Relaxed structures: Sc10Ge3Te3

In Sc10Ge3Te3, one Sc atom in 20 (next to 3 Ge, 10 Sc and 2 Te) was replaced by Zr or Bi. All runs used one cell of 32 atoms, in which the atoms and the lattice relaxed.

Sc10Ge3Te3 (P-62m), relaxed in r2SCAN+rVV10+SOC:
{"group": "P-62m", "cell": {"a": 8.193, "c": 5.799}, "sites": [["Ge", "3f", 0, 0.3846, 0], ["Sc", "3f", 0, 0.7533, 0], ["Sc", "3g", 0, 0.2472, 0.5], ["Sc", "4h", "1/3", "2/3", 0.2401], ["Te", "3g", 0, 0.6098, 0.5]]}

Sc10Ge3Te3 (P-62m), relaxed in HSE06:
{"group": "P-62m", "cell": {"a": 8.189, "c": 5.826}, "sites": [["Ge", "3f", 0, 0.3867, 0], ["Sc", "3f", 0, 0.7533, 0], ["Sc", "3g", 0, 0.2474, 0.5], ["Sc", "4h", "1/3", "2/3", 0.2407], ["Te", "3g", 0, 0.6088, 0.5]]}

Zr substituting for Sc (next to 3 Ge, 10 Sc and 2 Te) in Sc10Ge3Te3 (P-62m), 1 in 20, relaxed in r2SCAN:
{"group": "Amm2", "cell": {"a": 11.614, "b": 14.247, "c": 8.212}, "sites": [["Ge", "2a", 0, 0, 0.6176], ["Ge", "2b", 0.5, 0, 0.6152], ["Ge", "4d", 0, 0.1927, 0.1908], ["Ge", "4e", 0.5, 0.1922, 0.1919], ["Sc", "2b", 0.5, 0, 0.2459], ["Sc", "4c", 0.2502, 0, 0.7516], ["Sc", "4d", 0, 0.124, 0.8777], ["Sc", "4e", 0.5, 0.1237, 0.8763], ["Sc", "8f", 0.1195, 0.166, 0.4988], ["Sc", "8f", 0.2468, 0.1238, 0.1241], ["Sc", "8f", 0.3799, 0.1666, 0.4998], ["Te", "4c", 0.2492, 0, 0.3899], ["Te", "8f", 0.2499, 0.195, 0.805], ["Zr", "2a", 0, 0, 0.2539]]}

Zr substituting for Sc (next to 3 Ge, 10 Sc and 2 Te) in Sc10Ge3Te3 (P-62m), 1 in 20, relaxed in PBEsol:
{"group": "Amm2", "cell": {"a": 11.437, "b": 14.117, "c": 8.137}, "sites": [["Ge", "2a", 0, 0, 0.3866], ["Ge", "2b", 0.5, 0, 0.3845], ["Ge", "4d", 0, 0.1932, 0.8072], ["Ge", "4e", 0.5, 0.1933, 0.8082], ["Sc", "2a", 0, 0, 0.7549], ["Sc", "4c", 0.25, 0, 0.247], ["Sc", "4d", 0, 0.1233, 0.1233], ["Sc", "4e", 0.5, 0.1235, 0.122], ["Sc", "8f", 0.1205, 0.1666, 0.5003], ["Sc", "8f", 0.2529, 0.1231, 0.8765], ["Sc", "8f", 0.38, 0.1661, 0.5009], ["Te", "4c", 0.2508, 0, 0.6087], ["Te", "8f", 0.2502, 0.1957, 0.1958], ["Zr", "2b", 0.5, 0, 0.7473]]}

Zr substituting for Sc (next to 3 Ge, 10 Sc and 2 Te) in Sc10Ge3Te3 (P-62m), 1 in 20, relaxed in HSE06:
{"group": "Amm2", "cell": {"a": 11.607, "b": 14.193, "c": 8.186}, "sites": [["Ge", "2a", 0, 0, 0.3839], ["Ge", "2b", 0.5, 0, 0.3872], ["Ge", "4d", 0, 0.1935, 0.8079], ["Ge", "4e", 0.5, 0.1934, 0.8071], ["Sc", "2b", 0.5, 0, 0.7541], ["Sc", "4c", 0.2508, 0, 0.2487], ["Sc", "4d", 0, 0.1241, 0.1218], ["Sc", "4e", 0.5, 0.1235, 0.1236], ["Sc", "8f", 0.1198, 0.1661, 0.5011], ["Sc", "8f", 0.2467, 0.1237, 0.8762], ["Sc", "8f", 0.3793, 0.1663, 0.5003], ["Te", "4c", 0.2483, 0, 0.6091], ["Te", "8f", 0.2502, 0.1958, 0.1957], ["Zr", "2a", 0, 0, 0.7454]]}

Bi substituting for Sc (next to 3 Ge, 10 Sc and 2 Te) in Sc10Ge3Te3 (P-62m), 1 in 20, relaxed in r2SCAN:
{"group": "Amm2", "cell": {"a": 11.693, "b": 14.341, "c": 8.286}, "sites": [["Bi", "2a", 0, 0, 0.1662], ["Ge", "2a", 0, 0, 0.6363], ["Ge", "2b", 0.5, 0, 0.6248], ["Ge", "4d", 0, 0.2041, 0.1852], ["Ge", "4e", 0.5, 0.1904, 0.1963], ["Sc", "2b", 0.5, 0, 0.2566], ["Sc", "4c", 0.2486, 0, 0.7488], ["Sc", "4d", 0, 0.1322, 0.8689], ["Sc", "4e", 0.5, 0.1241, 0.8802], ["Sc", "8f", 0.1206, 0.1595, 0.4969], ["Sc", "8f", 0.2529, 0.1269, 0.1306], ["Sc", "8f", 0.3795, 0.1697, 0.5053], ["Te", "4c", 0.2648, 0, 0.3947], ["Te", "8f", 0.2501, 0.193, 0.8091]]}

Bi substituting for Sc (next to 3 Ge, 10 Sc and 2 Te) in Sc10Ge3Te3 (P-62m), 1 in 20, relaxed in PBEsol:
{"group": "Amm2", "cell": {"a": 11.527, "b": 14.201, "c": 8.192}, "sites": [["Bi", "2a", 0, 0, 0.1822], ["Ge", "2a", 0, 0, 0.6357], ["Ge", "2b", 0.5, 0, 0.6199], ["Ge", "4d", 0, 0.2056, 0.1875], ["Ge", "4e", 0.5, 0.1916, 0.1961], ["Sc", "2b", 0.5, 0, 0.2528], ["Sc", "4c", 0.2469, 0, 0.7506], ["Sc", "4d", 0, 0.1302, 0.8735], ["Sc", "4e", 0.5, 0.1236, 0.879], ["Sc", "8f", 0.121, 0.1593, 0.4961], ["Sc", "8f", 0.2527, 0.1257, 0.1287], ["Sc", "8f", 0.3792, 0.1699, 0.5039], ["Te", "4c", 0.2659, 0, 0.3963], ["Te", "8f", 0.2495, 0.1941, 0.8071]]}

Bi substituting for Sc (next to 3 Ge, 10 Sc and 2 Te) in Sc10Ge3Te3 (P-62m), 1 in 20, relaxed in r2SCAN+rVV10+SOC:
{"group": "Amm2", "cell": {"a": 11.637, "b": 14.31, "c": 8.254}, "sites": [["Bi", "2a", 0, 0, 0.1654], ["Ge", "2a", 0, 0, 0.6356], ["Ge", "2b", 0.5, 0, 0.624], ["Ge", "4d", 0, 0.2044, 0.186], ["Ge", "4e", 0.5, 0.1906, 0.1962], ["Sc", "2b", 0.5, 0, 0.2557], ["Sc", "4c", 0.2488, 0, 0.7497], ["Sc", "4d", 0, 0.1319, 0.8695], ["Sc", "4e", 0.5, 0.124, 0.88], ["Sc", "8f", 0.1207, 0.1598, 0.4971], ["Sc", "8f", 0.2527, 0.1268, 0.1305], ["Sc", "8f", 0.3794, 0.1697, 0.505], ["Te", "4c", 0.2644, 0, 0.3951], ["Te", "8f", 0.25, 0.1931, 0.8089]]}

Bi substituting for Sc (next to 3 Ge, 10 Sc and 2 Te) in Sc10Ge3Te3 (P-62m), 1 in 20, relaxed in HSE06:
{"group": "Amm2", "cell": {"a": 11.675, "b": 14.316, "c": 8.259}, "sites": [["Bi", "2a", 0, 0, 0.8293], ["Ge", "2a", 0, 0, 0.3657], ["Ge", "2b", 0.5, 0, 0.3781], ["Ge", "4d", 0, 0.2046, 0.8139], ["Ge", "4e", 0.5, 0.1913, 0.8033], ["Sc", "2b", 0.5, 0, 0.7443], ["Sc", "4c", 0.2491, 0, 0.2503], ["Sc", "4d", 0, 0.1313, 0.1298], ["Sc", "4e", 0.5, 0.1239, 0.1202], ["Sc", "8f", 0.1208, 0.1599, 0.5032], ["Sc", "8f", 0.254, 0.1269, 0.8697], ["Sc", "8f", 0.3789, 0.1699, 0.4953], ["Te", "4c", 0.2647, 0, 0.6043], ["Te", "8f", 0.2498, 0.1932, 0.1917]]}
